Relaxed structures: Li7TaO6

In Li7TaO6, one Li atom in 14 (site 1 of 3) was replaced by Ge or In. All runs used one cell of 28 atoms, in which the atoms and the lattice relaxed.

Ge substituting for Li (site 1 of 3) in Li7TaO6 (R3), 1 in 14, spin-polarized, relaxed in r2SCAN (VASP):
{"group": "R3", "cell": {"a": 5.612, "c": 29.752}, "sites": [["Ge", "3a", 0, 0, 0.4956], ["Li", "3a", 0, 0, 0.0013], ["Li", "9b", 0.0118, 0.6081, 0.2327], ["Li", "9b", 0.022, 0.2878, 0.7778], ["Li", "9b", 0.0656, 0.7106, 0.0605], ["Li", "9b", 0.0707, 0.3761, 0.9499], ["O", "9b", 0.0181, 0.2966, 0.7131], ["O", "9b", 0.0259, 0.6345, 0.3006], ["O", "9b", 0.0588, 0.7205, 0.1291], ["O", "9b", 0.0721, 0.3685, 0.8855], ["Ta", "3a", 0, 0, 0.1803], ["Ta", "3a", 0, 0, 0.6725]]}

Ge substituting for Li (site 1 of 3) in Li7TaO6 (R3), 1 in 14, spin-polarized, relaxed in PBEsol (VASP):
{"group": "R3", "cell": {"a": 5.634, "c": 29.543}, "sites": [["Ge", "3a", 0, 0, 0.4974], ["Li", "3a", 0, 0, 0.0009], ["Li", "9b", 0.0052, 0.6069, 0.2328], ["Li", "9b", 0.0173, 0.2844, 0.7781], ["Li", "9b", 0.0657, 0.7113, 0.0601], ["Li", "9b", 0.0697, 0.3782, 0.9505], ["O", "9b", 0.0025, 0.6118, 0.797], ["O", "9b", 0.0162, 0.2957, 0.7133], ["O", "9b", 0.0247, 0.6343, 0.3001], ["O", "9b", 0.0674, 0.3715, 0.884], ["Ta", "3a", 0, 0, 0.1789], ["Ta", "3a", 0, 0, 0.6726]]}

Ge substituting for Li (site 1 of 3) in Li7TaO6 (R3), 1 in 14, spin-polarized, relaxed in HSE06 (VASP):
{"group": "R3", "cell": {"a": 5.618, "c": 29.8}, "sites": [["Ge", "3a", 0, 0, 0.4956], ["Li", "3a", 0, 0, 0.001], ["Li", "9b", 0.0111, 0.6077, 0.2326], ["Li", "9b", 0.0244, 0.2895, 0.7774], ["Li", "9b", 0.0667, 0.7119, 0.0603], ["Li", "9b", 0.0714, 0.3761, 0.9499], ["O", "9b", 0.0173, 0.2946, 0.7131], ["O", "9b", 0.027, 0.6342, 0.3011], ["O", "9b", 0.0628, 0.7241, 0.1293], ["O", "9b", 0.0728, 0.3692, 0.8856], ["Ta", "3a", 0, 0, 0.1804], ["Ta", "3a", 0, 0, 0.6726]]}

In substituting for Li (site 1 of 3) in Li7TaO6 (R3), 1 in 14, relaxed in r2SCAN (VASP):
{"group": "R3", "cell": {"a": 5.794, "c": 28.961}, "sites": [["In", "3a", 0, 0, 0.5041], ["Li", "3a", 0, 0, 0.9968], ["Li", "9b", 0.0122, 0.2849, 0.7787], ["Li", "9b", 0.0629, 0.7199, 0.0613], ["Li", "9b", 0.079, 0.3888, 0.9502], ["Li", "9b", 0.0995, 0.7566, 0.5673], ["O", "9b", 0.0053, 0.2852, 0.7125], ["O", "9b", 0.0257, 0.6275, 0.2998], ["O", "9b", 0.0304, 0.6229, 0.7959], ["O", "9b", 0.1081, 0.3638, 0.8825], ["Ta", "3a", 0, 0, 0.1787], ["Ta", "3a", 0, 0, 0.6733]]}

In substituting for Li (site 1 of 3) in Li7TaO6 (R3), 1 in 14, relaxed in PBEsol (VASP):
{"group": "R3", "cell": {"a": 5.808, "c": 28.829}, "sites": [["In", "3a", 0, 0, 0.4955], ["Li", "3a", 0, 0, 0.0043], ["Li", "9b", 0.0083, 0.6114, 0.2722], ["Li", "9b", 0.0138, 0.5857, 0.7665], ["Li", "9b", 0.0177, 0.2753, 0.7162], ["Li", "9b", 0.0598, 0.3859, 0.8872], ["O", "9b", 0.0331, 0.4326, 0.4512], ["O", "9b", 0.0528, 0.3832, 0.9541], ["O", "9b", 0.0649, 0.7061, 0.0335], ["O", "9b", 0.0736, 0.7062, 0.5371], ["Ta", "3a", 0, 0, 0.3265], ["Ta", "3a", 0, 0, 0.8224]]}

In substituting for Li (site 1 of 3) in Li7TaO6 (R3), 1 in 14, relaxed in HSE06 (VASP):
{"group": "R3", "cell": {"a": 5.802, "c": 28.94}, "sites": [["In", "3a", 0, 0, 0.5036], ["Li", "3a", 0, 0, 0.9959], ["Li", "9b", 0.0189, 0.2886, 0.7785], ["Li", "9b", 0.0657, 0.7214, 0.0614], ["Li", "9b", 0.0795, 0.3903, 0.9503], ["Li", "9b", 0.1025, 0.7592, 0.5672], ["O", "9b", 0.0037, 0.2827, 0.7125], ["O", "9b", 0.0269, 0.627, 0.3], ["O", "9b", 0.031, 0.6192, 0.7962], ["O", "9b", 0.1111, 0.3639, 0.8824], ["Ta", "3a", 0, 0, 0.179], ["Ta", "3a", 0, 0, 0.6734]]}
